Relaxed structures: MgCd2Zn2Te5

Films of MgCd2Zn2Te5 with (11-20) faces were cut to different thicknesses. Each has the bulk's composition, and bare surfaces. Indices refer to the conventional cell of the ordered crystal (R3m). The in-plane lattice was held at the bulk's, and all atoms relaxed.

MgCd2Zn2Te5 (R3m), relaxed in r2SCAN:
{"group": "R3m", "cell": {"a": 4.491, "c": 55.397}, "sites": [["Cd", "3a", 0, 0, 0.3977], ["Cd", "3a", 0, 0, 0.8013], ["Mg", "3a", 0, 0, 0.5999], ["Te", "3a", 0, 0, 0.1536], ["Te", "3a", 0, 0, 0.3467], ["Te", "3a", 0, 0, 0.5493], ["Te", "3a", 0, 0, 0.7503], ["Te", "3a", 0, 0, 0.9509], ["Zn", "3a", 0, 0, 0.2014], ["Zn", "3a", 0, 0, 0.9988]]}

MgCd2Zn2Te5 (R3m), relaxed in PBEsol:
{"group": "R3m", "cell": {"a": 4.454, "c": 54.94}, "sites": [["Cd", "3a", 0, 0, 0.1989], ["Cd", "3a", 0, 0, 0.6021], ["Mg", "3a", 0, 0, 0.4002], ["Te", "3a", 0, 0, 0.0488], ["Te", "3a", 0, 0, 0.2497], ["Te", "3a", 0, 0, 0.451], ["Te", "3a", 0, 0, 0.6531], ["Te", "3a", 0, 0, 0.8466], ["Zn", "3a", 0, 0, 0.0008], ["Zn", "3a", 0, 0, 0.7988]]}

The (11-20) surface of MgCd2Zn2Te5 (R3m), 4.5 Å film, relaxed in r2SCAN:
20
Lattice="18.648 0 0 -1.0816 7.7032 0 0 0 15.227" pbc="T T F"
Te 4.619 1.683 6.14
Te 15.582 3.36 6.233
Te 7.985 4.899 6.158
Te 12.158 0.17 6.426
Te 0.046 6.331 6.415
Cd 7.06 2.495 7.229
Zn 10.251 5.534 7.242
Mg 14.611 1.052 7.347
Zn 17.87 4.013 7.268
Cd 2.581 7.054 7.338
Cd 3.122 3.202 7.889
Mg 14.07 4.903 7.88
Zn 18.411 0.162 7.959
Zn 10.792 1.682 7.985
Cd 6.519 6.347 7.998
Te 0.587 2.48 8.812
Te 11.618 4.022 8.801
Te 15.041 7.212 8.994
Te 8.526 1.047 9.069
Te 4.079 5.534 9.087

The (11-20) surface of MgCd2Zn2Te5 (R3m), 4.5 Å film, relaxed in PBEsol:
20
Lattice="18.493 0 0 -1.0726 7.639 0 0 0 15.227" pbc="T T F"
Te 4.571 1.681 6.151
Te 15.456 3.356 6.2
Te 7.923 4.841 6.173
Te 12.074 0.121 6.41
Te 0.038 6.303 6.405
Cd 6.999 2.459 7.234
Zn 17.717 3.999 7.268
Zn 10.181 5.443 7.263
Cd 2.552 7.004 7.336
Mg 14.483 1.078 7.374
Cd 3.088 3.185 7.891
Mg 13.947 4.897 7.853
Zn 18.253 0.18 7.959
Zn 10.717 1.624 7.964
Cd 6.462 6.278 7.993
Te 0.574 2.484 8.822
Te 11.538 3.94 8.817
Te 14.919 7.176 9.027
Te 8.459 1.022 9.054
Te 4.035 5.501 9.076

The (11-20) surface of MgCd2Zn2Te5 (R3m), 6.7 Å film, relaxed in r2SCAN:
30
Lattice="18.648 0 0 -1.0816 7.7032 0 0 0 17.4541" pbc="T T F"
Te 4.375 1.941 6.195
Te 7.894 5.063 6.211
Te 15.447 3.482 6.302
Te 12.014 0.343 6.434
Te -0.124 6.446 6.438
Mg 14.651 0.938 6.883
Cd 7.003 2.518 6.868
Cd 2.531 7.086 6.928
Zn 10.276 5.607 7.041
Zn 17.854 4.017 7.074
Te 8.494 1.069 8.727
Zn 11.162 1.387 8.727
Te 0.56 2.489 8.727
Cd 3.438 2.834 8.727
Te 11.603 4.09 8.727
Mg 14.425 4.456 8.727
Te 4.079 5.617 8.727
Cd 6.938 5.963 8.727
Te 14.997 7.195 8.727
Zn -0.976 7.491 8.727
Zn 17.854 4.017 10.38
Zn 10.276 5.607 10.413
Cd 2.531 7.086 10.526
Mg 14.651 0.938 10.571
Cd 7.003 2.518 10.586
Te 12.014 0.343 11.02
Te -0.124 6.446 11.016
Te 15.447 3.482 11.152
Te 7.894 5.063 11.244
Te 4.375 1.941 11.26

The (11-20) surface of MgCd2Zn2Te5 (R3m), 6.7 Å film, relaxed in PBEsol:
30
Lattice="18.493 0 0 -1.0726 7.639 0 0 0 17.4541" pbc="T T F"
Te 4.331 1.93 6.212
Te 7.814 5.025 6.228
Te 15.328 3.471 6.29
Te 11.884 0.343 6.44
Te -0.118 6.397 6.447
Mg 14.517 0.94 6.906
Cd 6.934 2.503 6.902
Cd 2.514 7.033 6.96
Zn 17.717 3.98 7.097
Zn 10.184 5.553 7.069
Te 8.422 1.054 8.727
Zn 11.07 1.37 8.727
Te 0.572 2.454 8.727
Cd 3.415 2.803 8.727
Te 11.517 4.04 8.727
Mg 14.332 4.402 8.727
Te 4.052 5.559 8.727
Cd 6.88 5.911 8.727
Te 14.893 7.133 8.727
Zn -0.949 7.42 8.727
Zn 17.717 3.98 10.357
Zn 10.184 5.553 10.385
Mg 14.517 0.94 10.548
Cd 2.514 7.033 10.494
Cd 6.934 2.503 10.552
Te 11.884 0.343 11.014
Te -0.118 6.397 11.007
Te 4.331 1.93 11.242
Te 15.328 3.471 11.164
Te 7.814 5.025 11.226

The (11-20) surface of MgCd2Zn2Te5 (R3m), 8.9 Å film, relaxed in r2SCAN:
40
Lattice="18.648 0 0 -1.0816 7.7032 0 0 0 19.6811" pbc="T T F"
Te 4.417 1.907 6.07
Te 7.912 5.042 6.102
Te 15.466 3.469 6.211
Te 12.016 0.34 6.454
Te -0.157 6.47 6.464
Cd 6.977 2.564 6.949
Cd 2.472 7.16 7.048
Mg 14.608 1.015 7.058
Zn 10.22 5.627 7.116
Zn 17.805 4.053 7.152
Cd 3.356 2.928 8.456
Mg 14.352 4.532 8.509
Cd 6.802 6.056 8.466
Zn 11.093 1.459 8.642
Zn -1.035 7.575 8.677
Te 8.455 1.108 8.801
Te 0.528 2.544 8.781
Te 11.56 4.136 8.786
Te 3.993 5.666 8.82
Te 14.958 7.232 8.853
Te 15.499 3.381 10.828
Te 12.101 0.284 10.895
Te 4.534 1.814 10.861
Te 7.915 4.96 10.881
Te -0.012 6.396 10.9
Zn -0.495 3.723 11.004
Zn 10.552 5.311 11.039
Mg 14.893 0.681 11.172
Cd 7.343 2.204 11.215
Cd 2.815 6.78 11.225
Zn 18.346 0.201 12.529
Zn 10.761 1.775 12.565
Cd 3.013 3.309 12.633
Mg 14.068 4.867 12.623
Cd 6.436 6.416 12.732
Te 0.384 2.618 13.217
Te 11.475 4.192 13.227
Te 14.925 7.321 13.47
Te 8.453 1.19 13.58
Te 3.876 5.759 13.611

The (11-20) surface of MgCd2Zn2Te5 (R3m), 8.9 Å film, relaxed in PBEsol:
40
Lattice="18.493 0 0 -1.0726 7.639 0 0 0 19.6811" pbc="T T F"
Te 4.38 1.893 6.098
Te 7.83 5.003 6.128
Te 15.352 3.44 6.191
Te 11.898 0.338 6.47
Te -0.155 6.42 6.484
Cd 6.913 2.547 6.99
Mg 14.473 1.026 7.133
Cd 2.45 7.106 7.085
Zn 17.662 4.015 7.18
Zn 10.123 5.576 7.152
Cd 3.335 2.901 8.468
Mg 14.239 4.493 8.481
Cd 6.738 6.006 8.477
Zn 10.996 1.445 8.651
Zn -1.009 7.51 8.693
Te 8.379 1.096 8.82
Te 0.54 2.517 8.794
Te 11.461 4.094 8.805
Te 3.96 5.615 8.836
Te 14.854 7.168 8.896
Te 4.496 1.795 10.845
Te 15.39 3.348 10.785
Te 11.997 0.274 10.876
Te 7.843 4.916 10.861
Te 0.004 6.336 10.887
Zn -0.472 3.691 10.988
Zn 10.46 5.265 11.03
Mg 14.775 0.674 11.2
Cd 7.274 2.187 11.204
Cd 2.799 6.721 11.213
Zn 18.198 0.195 12.502
Zn 10.659 1.757 12.53
Mg 13.937 4.846 12.548
Cd 2.987 3.287 12.596
Cd 6.377 6.366 12.691
Te 0.381 2.6 13.197
Te 11.362 4.158 13.212
Te 14.816 7.26 13.49
Te 8.366 1.184 13.554
Te 3.844 5.712 13.583
